Relaxed structures from a DFT study of S on O's site in HfZrO4 (Cmmm)

They can include metastable forms and reference structures, such as a clean host or a free molecule. Learned potentials proposed many of the starting structures, and made any amorphous part.

A periodic cell (Hf12O47SZr12, charge +2), relaxed in DD-RSH-CAM:
72
Lattice="6.855 -6.8707 0 -6.855 -6.8707 0 0 0 -9.7154" pbc="T T T"
O -1.317 -10.284 -9.698
O -5.118 -6.51 -9.227
S 0.712 -12.46 -8.301
Zr 0.015 -10.009 -8.131
O -3.407 -8.946 -8.118
O 3.412 -8.946 -8.096
O -0.03 -8.071 -8.092
Zr 3.342 -6.849 -8.082
O -0.052 -5.541 -8.106
O 3.406 -4.754 -8.099
O -3.374 -4.738 -8.087
Zr -0.004 -3.494 -8.098
O -0.101 -1.4 -8.104
Zr -3.297 -6.865 -7.993
O -1.303 -10.35 -6.56
Hf -3.427 -10.291 -6.478
Hf 3.433 -10.274 -6.475
O 1.331 -10.192 -6.483
O 4.783 -6.875 -6.517
O 2.095 -6.844 -6.453
O -1.318 -3.423 -6.457
O 1.328 -3.425 -6.479
O -4.73 -7.049 -6.433
O -2.081 -6.829 -6.423
Hf 0.027 -6.805 -6.426
Hf -0.016 -0.278 -6.378
O 0.014 -12.481 -4.939
Zr 0.003 -10.355 -4.9
O -0.031 -8.221 -4.892
Zr -3.492 -6.864 -4.858
Zr 3.493 -6.857 -4.86
O -3.463 -4.761 -4.878
O 3.45 -4.753 -4.873
O -3.383 -8.979 -4.845
O 3.459 -8.96 -4.841
O 0.001 -5.572 -4.819
Zr -0.006 -3.504 -4.836
O 0.007 -1.396 -4.748
O 1.313 -10.352 -3.254
Hf 0.029 -6.983 -3.257
O 2.089 -6.886 -3.281
O 1.351 -3.5 -3.252
Hf 0.002 -13.663 -3.244
Hf -3.414 -10.299 -3.245
O -1.315 -10.342 -3.245
Hf 3.425 -10.299 -3.247
O -2.092 -6.871 -3.235
O -4.749 -6.83 -3.211
O 4.752 -6.833 -3.221
O -1.336 -3.506 -3.237
O 0.042 -1.41 -1.764
Zr 3.331 -6.854 -1.657
Zr -3.31 -6.838 -1.726
O -0.022 -5.585 -1.659
Zr 0.027 -3.523 -1.659
O -0.045 -12.502 -1.56
Zr 0.002 -10.377 -1.62
O 3.439 -8.957 -1.649
O -3.478 -8.931 -1.598
O -0.047 -8.215 -1.615
O -3.457 -4.766 -1.591
O 3.43 -4.753 -1.613
O 1.348 -10.132 -0.05
Hf -0.027 -6.831 -0.05
Hf -0.282 -0.354 -0.141
Hf -3.425 -10.299 -0.003
Hf 3.437 -10.259 -0.006
O -2.176 -6.864 -0.001
O 4.653 -6.903 -0.012
O 2.037 -6.845 -0.007
O -1.312 -3.356 -0.041
O 1.325 -3.436 -0.004

A periodic cell (Hf12O47SZr12, charge +1, net moment 1 μB), relaxed in DD-RSH-CAM:
72
Lattice="6.855 -6.8707 0 -6.855 -6.8707 0 0 0 -9.7154" pbc="T T T"
O -1.316 -10.19 -9.695
O 1.328 -10.205 -9.695
S -0.058 -12.322 -8.098
Zr 0.025 -9.887 -8.1
O -3.42 -8.968 -8.099
O 3.412 -8.971 -8.099
O -0.014 -7.968 -8.099
Zr -3.432 -6.866 -8.1
Zr 3.433 -6.87 -8.099
O 0.005 -5.487 -8.099
O -3.454 -4.761 -8.099
O 3.47 -4.762 -8.099
Zr 0.012 -3.471 -8.099
O 0.011 -1.394 -8.099
Hf -3.412 -10.288 -6.479
Hf 3.43 -10.291 -6.478
O -1.315 -10.188 -6.502
O 1.328 -10.207 -6.503
O 4.781 -6.963 -6.474
O -4.785 -6.947 -6.477
O -2.103 -6.829 -6.48
O 2.1 -6.831 -6.482
O -1.317 -3.41 -6.464
O 1.329 -3.413 -6.46
Hf -0.001 -6.762 -6.429
Hf 0.003 -0.328 -6.348
O 0 -12.475 -4.923
Zr 0.001 -10.355 -4.886
O 0.005 -8.201 -4.899
Zr -3.427 -6.869 -4.853
Zr 3.428 -6.872 -4.854
O -3.455 -4.763 -4.88
O 3.466 -4.763 -4.882
O -3.427 -8.979 -4.846
O 3.429 -8.98 -4.847
O -0.001 -5.559 -4.802
Zr 0.003 -3.505 -4.826
O 0 -1.41 -4.697
Hf -0.002 -13.647 -3.241
Hf -3.412 -10.32 -3.24
O -1.306 -10.334 -3.241
O 1.31 -10.334 -3.24
Hf 0 -6.984 -3.241
O -2.099 -6.894 -3.241
O 2.1 -6.892 -3.241
O -4.757 -6.829 -3.241
O 4.757 -6.832 -3.241
O -1.343 -3.503 -3.241
O 1.35 -3.506 -3.241
Hf -3.439 -3.448 -3.24
O 0.003 -1.41 -1.785
O 0.001 -5.558 -1.681
Zr 0.004 -3.505 -1.656
O -0.002 -12.475 -1.559
Zr 0.001 -10.354 -1.595
O -3.427 -8.978 -1.636
O 3.43 -8.98 -1.635
O 0.003 -8.201 -1.584
Zr -3.428 -6.869 -1.628
Zr 3.427 -6.871 -1.627
O -3.455 -4.763 -1.602
O 3.466 -4.764 -1.6
Hf -0.001 -6.762 -0.053
Hf 0.002 -0.328 -0.135
Hf -3.412 -10.288 -0.004
Hf 3.43 -10.291 -0.005
O 4.782 -6.963 -0.008
O -4.786 -6.947 -0.006
O -2.102 -6.829 -0.002
O 2.1 -6.832 0
O -1.317 -3.41 -0.018
O 1.33 -3.414 -0.022

A periodic cell (Hf12O47SZr12), relaxed in DD-RSH-CAM:
72
Lattice="6.855 -6.8707 0 -6.855 -6.8707 0 0 0 -9.7154" pbc="T T T"
O -1.329 -10.243 -9.705
O -2.127 -6.828 -9.692
S 0.608 -12.345 -8.105
Zr -0.063 -10.01 -8.109
O -3.414 -8.958 -8.106
O 3.433 -8.945 -8.106
O 0.035 -8.049 -8.106
Zr -3.619 -6.816 -8.106
Zr 3.384 -6.835 -8.106
O -0.01 -5.505 -8.106
O -3.389 -4.723 -8.106
O 3.43 -4.74 -8.106
Zr -0.031 -3.466 -8.106
O -0.068 -1.385 -8.107
Hf -3.443 -10.26 -6.487
Hf 3.41 -10.257 -6.481
O -1.328 -10.243 -6.508
O 1.336 -10.107 -6.45
O 4.757 -6.903 -6.487
O -2.127 -6.829 -6.52
Hf -0.049 -6.801 -6.456
O 2.084 -6.839 -6.481
O -1.325 -3.406 -6.464
O 1.319 -3.408 -6.48
O -4.749 -7.128 -6.377
Hf -0.047 -0.228 -6.394
O 0.006 -12.449 -4.911
Zr 0.015 -10.332 -4.888
O -0.044 -8.187 -4.88
Zr -3.402 -6.885 -4.868
Zr 3.422 -6.858 -4.864
O -3.465 -4.759 -4.897
O 3.433 -4.764 -4.897
O -3.37 -9 -4.83
O 3.459 -8.966 -4.837
O -0.005 -5.544 -4.844
Zr 0.005 -3.476 -4.845
O -0.022 -1.382 -4.748
Hf 0.023 -13.669 -3.248
O -1.303 -10.354 -3.248
Hf -3.393 -10.339 -3.249
O 1.325 -10.312 -3.249
O -2.081 -6.869 -3.248
Hf -0.002 -6.929 -3.248
O 2.092 -6.875 -3.249
O -4.749 -6.844 -3.248
O 4.754 -6.806 -3.248
Hf -3.425 -3.458 -3.248
O -1.335 -3.506 -3.248
O 1.347 -3.481 -3.249
O -3.37 -9 -1.666
O 3.459 -8.966 -1.659
O -0.004 -5.544 -1.653
Zr 0.005 -3.476 -1.652
O -0.021 -1.381 -1.747
O 0.005 -12.448 -1.586
Zr 0.015 -10.331 -1.613
O -0.044 -8.187 -1.617
Zr -3.402 -6.886 -1.628
Zr 3.422 -6.858 -1.633
O -3.465 -4.758 -1.6
O 3.433 -4.764 -1.599
O -4.749 -7.126 -0.119
Hf -0.047 -0.225 -0.102
Hf -3.444 -10.261 -0.01
Hf 3.411 -10.258 -0.015
O 1.335 -10.107 -0.046
O 4.757 -6.902 -0.009
Hf -0.049 -6.8 -0.041
O 2.084 -6.838 -0.016
O -1.325 -3.407 -0.033
O 1.319 -3.409 -0.016

A periodic cell (Hf12O47SZr12, charge +3, atomic moments summing to 0.8 μB), relaxed in r2SCAN:
72
Lattice="6.855 -6.8707 0 -6.855 -6.8707 0 0 0 -9.7154" pbc="T T T"
Hf -3.402 -10.257 -9.713
O 4.804 -6.928 -9.712
O -4.797 -6.848 -9.687
O -1.278 -10.265 -9.634
Zr 0.296 -9.992 -8.219
O -3.338 -8.959 -8.069
O 3.31 -8.967 -8.115
O 0.002 -8.083 -8.099
Zr -3.375 -6.834 -8.102
Zr 3.398 -6.837 -8.115
O 0.024 -5.489 -8.103
O -3.398 -4.732 -8.107
O 3.191 -4.708 -8.109
Zr 0.008 -3.425 -8.125
O 0.015 -1.236 -8.09
S -1.089 -12.168 -7.546
O -1.309 -10.771 -6.702
O 1.35 -10.341 -6.508
O -4.742 -6.895 -6.478
O 2.086 -6.851 -6.48
O -2.049 -6.81 -6.479
Hf 0.013 -6.788 -6.451
Hf -3.388 -3.411 -6.484
O -1.331 -3.384 -6.492
Hf 3.263 -3.39 -6.487
O 4.816 -7.06 -6.425
O 1.288 -3.281 -6.444
Hf 0.146 -0.308 -6.286
O 0.059 -12.474 -4.893
O -3.334 -8.984 -4.888
O 3.404 -8.979 -4.855
O -0.024 -8.26 -4.933
O 3.428 -4.753 -4.919
O -3.407 -4.742 -4.874
Zr 0.146 -10.367 -4.804
Zr 3.383 -6.865 -4.824
Zr -3.371 -6.845 -4.84
O 0.025 -5.583 -4.815
Zr -0.06 -3.518 -4.817
O 0.002 -1.406 -4.674
O -1.309 -10.369 -3.3
Hf -3.408 -10.314 -3.26
O 1.374 -3.479 -3.268
Hf -0.006 -13.656 -3.238
O 1.348 -10.353 -3.215
Hf -0.002 -6.992 -3.244
O -2.063 -6.878 -3.225
O 2.076 -6.905 -3.223
O -4.762 -6.838 -3.247
O 4.773 -6.817 -3.244
O -1.332 -3.469 -3.207
Hf -3.394 -3.432 -3.232
O 0.03 -5.572 -1.677
O 0.026 -1.366 -1.704
Zr -0.097 -10.339 -1.625
O -3.384 -8.977 -1.646
O 3.454 -8.973 -1.637
O -0.009 -8.222 -1.583
Zr -3.443 -6.854 -1.625
Zr 3.45 -6.859 -1.613
O -3.392 -4.75 -1.619
O 3.478 -4.733 -1.6
Zr 0.08 -3.503 -1.644
O -0.02 -12.456 -1.546
O 1.395 -10.34 -0.097
Hf 0.021 -0.223 -0.148
O 2.083 -6.861 -0.004
O -2.067 -6.836 -0.012
Hf -0.002 -6.778 -0.049
Hf -3.347 -3.42 -0.027
O -1.297 -3.387 -0.018
O 1.363 -3.324 -0.015

A periodic cell (Hf12O47SZr12, charge +1, atomic moments summing to 0.7 μB), relaxed in r2SCAN:
72
Lattice="6.855 -6.8707 0 -6.855 -6.8707 0 0 0 -9.7154" pbc="T T T"
O -1.348 -10.21 -9.699
O 1.334 -10.19 -9.697
S 0.056 -12.33 -8.098
Zr -0.028 -9.897 -8.099
O -3.415 -8.973 -8.099
O 3.423 -8.97 -8.099
O 0.015 -7.963 -8.099
Zr -3.43 -6.865 -8.099
Zr 3.429 -6.862 -8.099
O -0.005 -5.494 -8.098
O -3.469 -4.753 -8.099
O 3.451 -4.752 -8.099
Zr -0.014 -3.469 -8.099
O -0.011 -1.384 -8.099
Hf -3.434 -10.29 -6.477
Hf 3.413 -10.285 -6.478
O -1.348 -10.209 -6.498
O 1.334 -10.19 -6.501
O -4.795 -6.967 -6.473
O 4.798 -6.948 -6.477
O -2.082 -6.831 -6.483
O 2.085 -6.829 -6.479
O -1.347 -3.412 -6.46
O 1.333 -3.409 -6.465
Hf 0.002 -6.765 -6.428
Hf -0.003 -0.323 -6.345
O 0.002 -12.475 -4.923
Zr 0 -10.359 -4.884
O -0.003 -8.204 -4.901
Zr -3.425 -6.87 -4.854
Zr 3.427 -6.869 -4.854
O -3.469 -4.758 -4.883
O 3.456 -4.758 -4.881
O -3.428 -8.983 -4.846
O 3.426 -8.982 -4.845
O 0.001 -5.567 -4.795
Zr -0.004 -3.503 -4.828
O -0.002 -1.406 -4.689
Hf 0.002 -13.646 -3.241
O -1.328 -10.334 -3.241
O 1.324 -10.333 -3.241
Hf 3.413 -10.319 -3.241
Hf 0.001 -6.994 -3.241
O -2.081 -6.892 -3.241
O 2.082 -6.894 -3.241
O -4.771 -6.827 -3.241
O 4.773 -6.823 -3.241
O -1.369 -3.509 -3.241
O 1.362 -3.506 -3.241
Hf 3.438 -3.447 -3.241
O -0.001 -1.405 -1.792
O 0.001 -5.567 -1.686
Zr -0.003 -3.503 -1.655
O 0.002 -12.475 -1.558
Zr 0 -10.359 -1.598
O -3.428 -8.984 -1.636
O 3.426 -8.982 -1.637
O -0.004 -8.204 -1.58
Zr -3.424 -6.871 -1.628
Zr 3.427 -6.869 -1.629
O -3.469 -4.759 -1.599
O 3.457 -4.758 -1.601
Hf 0.002 -6.764 -0.054
Hf -0.001 -0.322 -0.137
Hf -3.434 -10.29 -0.005
Hf 3.414 -10.287 -0.004
O -4.794 -6.967 -0.008
O 4.799 -6.949 -0.005
O -2.082 -6.831 0.001
O 2.085 -6.827 -0.003
O -1.347 -3.413 -0.022
O 1.333 -3.409 -0.018
